Relaxed structures: Ni5CuAl4

Films of Ni5CuAl4 with (110) faces were cut to different thicknesses. Each has the bulk's composition, and bare surfaces. The in-plane lattice was held at the bulk's, and all atoms relaxed.

The (110) surface of Ni5CuAl4 (P4/mmm), 4.1 Å film, relaxed in r2SCAN:
20
Lattice="13.9524 0 0 0 4.0696 0 0 0 15.0371" pbc="T T F"
Al 1.393 0 6.406
Al 4.19 0 6.354
Al 9.762 0 6.354
Al 12.559 0 6.406
Cu 6.976 0 6.537
Ni 0 2.035 6.606
Ni 2.779 2.035 6.612
Ni 11.173 2.035 6.612
Ni 5.462 2.035 6.669
Ni 8.49 2.035 6.669
Ni 0 0 8.431
Ni 2.779 0 8.425
Ni 5.462 0 8.368
Ni 8.49 0 8.368
Ni 11.173 0 8.425
Cu 6.976 2.035 8.5
Al 1.393 2.035 8.632
Al 12.559 2.035 8.632
Al 4.19 2.035 8.683
Al 9.762 2.035 8.683

The (110) surface of Ni5CuAl4 (P4/mmm), 4.1 Å film, relaxed in PBEsol:
20
Lattice="13.8886 0 0 0 4.0741 0 0 0 15.0371" pbc="T T F"
Al 4.199 0 6.341
Al 9.69 0 6.341
Al 1.396 0 6.397
Al 12.492 0 6.397
Cu 6.944 0 6.511
Ni 0 2.037 6.613
Ni 2.783 2.037 6.621
Ni 11.105 2.037 6.621
Ni 5.464 2.037 6.67
Ni 8.425 2.037 6.67
Ni 0 0 8.425
Ni 2.783 0 8.417
Ni 5.464 0 8.367
Ni 8.425 0 8.367
Ni 11.105 0 8.417
Cu 6.944 2.037 8.526
Al 1.396 2.037 8.64
Al 12.492 2.037 8.64
Al 4.199 2.037 8.696
Al 9.69 2.037 8.696

The (110) surface of Ni5CuAl4 (P4/mmm), 6.1 Å film, relaxed in r2SCAN:
30
Lattice="13.9524 0 0 0 4.0696 0 0 0 17.0742" pbc="T T F"
Al 1.414 0 6.416
Al 4.261 0 6.412
Al 9.692 0 6.412
Al 12.538 0 6.416
Cu 6.976 0 6.541
Ni 0 2.035 6.614
Ni 2.802 2.035 6.61
Ni 5.546 2.035 6.611
Ni 8.406 2.035 6.611
Ni 11.15 2.035 6.61
Ni 0 0 8.537
Ni 2.817 0 8.537
Ni 5.576 0 8.537
Ni 8.377 0 8.537
Ni 11.135 0 8.537
Al 1.413 2.035 8.537
Al 4.238 2.035 8.537
Cu 6.976 2.035 8.537
Al 9.715 2.035 8.537
Al 12.54 2.035 8.537
Cu 6.976 0 10.533
Ni 0 2.035 10.46
Ni 2.802 2.035 10.464
Ni 5.546 2.035 10.463
Ni 8.406 2.035 10.463
Ni 11.15 2.035 10.464
Al 1.414 0 10.659
Al 4.261 0 10.662
Al 9.692 0 10.662
Al 12.538 0 10.659

The (110) surface of Ni5CuAl4 (P4/mmm), 6.1 Å film, relaxed in PBEsol:
30
Lattice="13.8886 0 0 0 4.0741 0 0 0 17.0742" pbc="T T F"
Al 1.414 0 6.415
Al 4.26 0 6.399
Al 9.629 0 6.399
Al 12.475 0 6.415
Cu 6.944 0 6.53
Ni 0 2.037 6.614
Ni 2.803 2.037 6.609
Ni 5.539 2.037 6.604
Ni 8.349 2.037 6.604
Ni 11.086 2.037 6.609
Ni 0 0 8.537
Ni 2.819 0 8.537
Ni 5.562 0 8.537
Ni 8.327 0 8.537
Ni 11.07 0 8.537
Al 1.412 2.037 8.537
Al 4.235 2.037 8.537
Cu 6.944 2.037 8.537
Al 9.653 2.037 8.537
Al 12.476 2.037 8.537
Cu 6.944 0 10.544
Ni 0 2.037 10.46
Ni 2.803 2.037 10.465
Ni 5.539 2.037 10.47
Ni 8.349 2.037 10.47
Ni 11.086 2.037 10.465
Al 1.414 0 10.659
Al 4.26 0 10.675
Al 9.629 0 10.675
Al 12.475 0 10.659
